Relaxed structures: Hf2InC

One point defect at a time was put into Hf2InC: C vacancy; Hf-on-In antisite; Hf vacancy. The perfect cell has 32 atoms. Its lattice was held, and the atoms relaxed.

A neutral C vacancy in Hf2InC (P63/mmc), 32-atom cell, relaxed in PBE (Quantum ESPRESSO):
{"group": "P-3m1", "cell": {"a": 6.653, "c": 14.891}, "sites": [["C", "1a", 0, 0, 0], ["C", "3e", 0, 0.5, 0], ["C", "3f", 0, 0.5, 0.5], ["Hf", "2d", "1/3", "2/3", 0.5825], ["Hf", "2d", "1/3", "2/3", 0.9181], ["Hf", "6i", 0.1666, 0.3332, 0.0819], ["Hf", "6i", 0.1724, 0.3449, 0.4164], ["In", "2d", "1/3", "2/3", 0.2488], ["In", "6i", 0.1663, 0.3325, 0.7501]]}

A neutral Hf-on-In antisite in Hf2InC (P63/mmc), 32-atom cell, relaxed in PBE (Quantum ESPRESSO):
{"group": "P-6m2", "cell": {"a": 6.653, "c": 14.891}, "sites": [["C", "2i", "2/3", "1/3", 0.2515], ["C", "6n", 0.1666, 0.3332, 0.2526], ["Hf", "1a", 0, 0, 0], ["Hf", "2g", 0, 0, 0.3343], ["Hf", "2h", "1/3", "2/3", 0.1667], ["Hf", "6n", 0.0003, 0.5002, 0.3328], ["Hf", "6n", 0.3312, 0.1656, 0.1692], ["In", "1d", "1/3", "2/3", 0.5], ["In", "3j", 0.5036, 0.0072, 0], ["In", "3k", 0.3333, 0.1666, 0.5]]}

A neutral Hf vacancy in Hf2InC (P63/mmc), 32-atom cell, relaxed in PBE (Quantum ESPRESSO):
{"group": "P3m1", "cell": {"a": 6.653, "c": 14.891}, "sites": [["C", "1c", "2/3", "1/3", 0.0009], ["C", "1c", "2/3", "1/3", 0.503], ["C", "3d", 0.1668, 0.3336, 0.0007], ["C", "3d", 0.1743, 0.3486, 0.4954], ["Hf", "1a", 0, 0, 0.9184], ["Hf", "1b", "1/3", "2/3", 0.083], ["Hf", "1b", "1/3", "2/3", 0.4126], ["Hf", "3d", 0.0072, 0.5036, 0.5815], ["Hf", "3d", 0.3237, 0.1619, 0.4229], ["Hf", "3d", 0.3336, 0.1668, 0.0825], ["Hf", "3d", 0.5002, 0.0005, 0.9184], ["In", "1a", 0, 0, 0.2515], ["In", "1b", "1/3", "2/3", 0.7506], ["In", "3d", 0.333, 0.1665, 0.7476], ["In", "3d", 0.5029, 0.0058, 0.2504]]}
